Ag4TiS4 (I-42m)

The starting structure is that of Cu4TiS4 (I-42m), with Cu replaced by Ag.

Structure relaxed by PBEsol in the program VASP. Also run on that structure: the hybrid HSE03 (VASP). Relaxed separately: the machine-learned potential PET-MAD-S 1.6.

Computing times, on virtual CPUs of a shared server
Method | k-points | One run
PBEsol (VASP) | 5×5×5 | 2.6 min on 1 CPU
HSE03 (VASP) | 3×3×3 | 7.5 min on 6 CPUs
PET-MAD-S 1.6 | n/a | under 1 s on 1 CPU
One run is the wall time to compute the 9-atom cell from scratch, at fixed geometry with those k-points, plus any analysis of its bands, orbitals and charges, which differs between methods.

The HSE03 k-mesh misses a band edge, which was reached by a step of 0.24 eV along the PBEsol bands. The formation energy's elemental references include the S8 molecule.

The crystal is tetragonal (I-42m). Its primitive cell in POSCAR format:
Ag4TiS4
1.0
-2.9498 2.9498 5.4134
2.9498 -2.9498 5.4134
2.9498 2.9498 -5.4134
S Ti Ag
4 1 4
Direct
0.8992 0.3499 0
0.6501 0.6501 0.5493
0.1008 0.1008 0.4507
0.3499 0.8992 0
0 0 0
0.5 0 0.5
0 0.5 0.5
0.2802 0.2802 0
0.7198 0.7198 0

Property | PBEsol | HSE03 | PET-MAD-S 1.6
Band gap (eV) | 1.22 | 2.05 | n/a
Formation energy (eV/atom) | −0.478 | n/a | −0.578
Volume per atom (Å³) | 20.93 | n/a | 22.07
Bulk modulus (GPa) | 57 | n/a | 45
Harmonic-mean hole mass (m_e) | 1.22 | n/a | n/a
Mean electronic permittivity | 8.19 | n/a | n/a
Shear modulus (GPa) | 14 | n/a | 14
Debye temperature from elasticity (K) | 195 | n/a | 198
Highest TO phonon at Γ (cm⁻¹) | 388 | n/a | 407

In PBEsol the gap is indirect; the valence edge is mainly S p and Ag d; the conduction edge is mainly Ag s and S s.

At 0 K, PBEsol finds a vibration that is very soft or unstable, though PBEsol in the program GPAW finds no imaginary vibration at the zone centre.